NaLi2P (Fm-3m)

This crystal was derived from NaLi2Sb (Fm-3m) by replacing Sb by P.

We optimised the atoms and lattice with plane-wave PBEsol in VASP, keeping the symmetry. We then ran G0W0@PBE (ABINIT) on the result.

Computing times, on virtual CPUs of a shared Intel Xeon server
Method | k-points | One run
PBEsol (VASP) | 7×7×7 | not given
r2SCAN (GPAW) | 7×7×7 | 78 s on 2 CPUs
HSE06@PBE (GPAW) | 4×4×4 | 35 s on 1 CPU
G0W0@PBE (ABINIT) | 3×3×3 | not given
One run is the wall time to compute the 4-atom cell from scratch, at fixed geometry with those k-points, plus any analysis of its bands, orbitals and charges, which differs between methods.

The G0W0@PBE k-mesh misses a band edge, which was reached by a step of 0.71 eV along the PBEsol bands. The formation energy's elemental references include orthorhombic P. For the thermal conductivity, force constants were fitted to randomly displaced supercells, with k-meshes of their own, for the phonons' Boltzmann equation with three-phonon, four-phonon and isotope scattering. The crystal is perfect, ordered and at its 0 K volume, and conduction by electrons is left out. With PBEsol, half of 51 measured crystals came within a fifth and nine in ten within a factor of 1.7, not counting the softest and most anharmonic, for which no value is given. Heat that tunnels between modes is added, by Wigner's formula. For soft crystals, as here, the conductivity has typically come out a fifth too low. A random alloy can conduct several times less than an ordered one. A learned potential lacks long-range dipole forces, and is typically 10 to 25% from DFT.

The crystal is cubic (Fm-3m). Its primitive cell in JSON:
{"lattice_angstrom": [[0.0, 3.1023, 3.1023], [3.1023, 0.0, 3.1023], [3.1023, 3.1023, 0.0]], "species": ["Li", "Li", "Na", "P"], "fractional": [[0.25, 0.25, 0.25], [0.75, 0.75, 0.75], [0.5, 0.5, 0.5], [0.0, 0.0, 0.0]]}

Band gap (eV): PBEsol gives 1.35, G0W0@PBE gives 2.35
Formation energy (eV/atom): PBEsol gives −0.557
Volume per atom (Å³): PBEsol gives 14.93
Mean lattice thermal conductivity at 300 K (W/(m K)): PBEsol gives 2.63

In PBEsol the gap is indirect; the valence edge is mainly P p; the conduction edge is mainly Na s and P s.

At 0 K, PBEsol finds no imaginary vibration at the zone centre.